Computed properties of Ba2Au4ZnGaIn2 (C222)

Ba2Au4ZnGaIn2 was derived from BaAu2ZnIn (I-4m2) by replacing 50% of the Zn by Ga in an ordered pattern.

Method
The DFT code relaxed the cell in r2SCAN, with the DFT code's soft PAW datasets, plane waves to 500 eV, Gaussian smearing of 0.1 eV. A copy was also relaxed with the hybrid HSE06, PBEsol and the machine-learned potential PET-MAD-S 1.6.

Computing times, on virtual CPUs of a shared AMD EPYC server
Method | k-points | One run
r2SCAN | 8×7×8 | 3.3 min on 2 CPUs
PBEsol | 8×7×8 | 3.6 min on 1 CPU
r2SCAN+SOC | 8×7×8 | 1.9 min on 8 CPUs
HSE06 | 8×7×8 | 1.7 min on 16 CPUs
HSE12s | 8×7×8 | 1.7 min on 16 CPUs
PET-MAD-S 1.6 | n/a | under 1 s on 1 CPU
One run is the wall time to compute the 10-atom cell from scratch, at fixed geometry with those k-points, plus any analysis of its bands, orbitals and charges, which differs between methods.

HSE06 tends to make a metal's bands too wide and its moments too large, so a GGA is often nearer to measurement. The density of states is a broadened average over interpolated bands, and can be 20% or more from the value at the Fermi level itself.

Structure
The crystal is orthorhombic (C222). Its primitive cell in POSCAR format:
Ba2Au4ZnGaIn2
1.0
4.5595 4.5595 0
4.6087 -4.6087 0
-2.2798 -2.2798 -5.8885
Ga Zn In Ba Au
1 1 2 2 4
Direct
0 0.25 0.5
0.5 0.75 0.5
0.5 0.25 0.5
0 0.75 0.5
0 0.9977 0
0.5 0.5023 0
0.624 0.0022 0.2428
0.1188 0.4978 0.2428
0.8812 0.4978 0.7572
0.376 0.0022 0.7572

Properties
Property | r2SCAN | HSE06 | PBEsol | PET-MAD-S 1.6
Formation energy (eV/atom) | −0.590 | −0.534 | −0.524 | −0.609
Volume per atom (Å³) | 24.75 | 25.10 | 23.97 | 24.74
Bulk modulus (GPa) | n/a | n/a | n/a | 62
Density of states within 0.4 eV of E_F (states/eV per atom) | 0.52 | 0.48 | 0.55 | n/a

It has no band gap in r2SCAN. It has none in HSE06 or HSE12s either.

Stability
At 0 K, r2SCAN finds no imaginary vibration at the zone centre.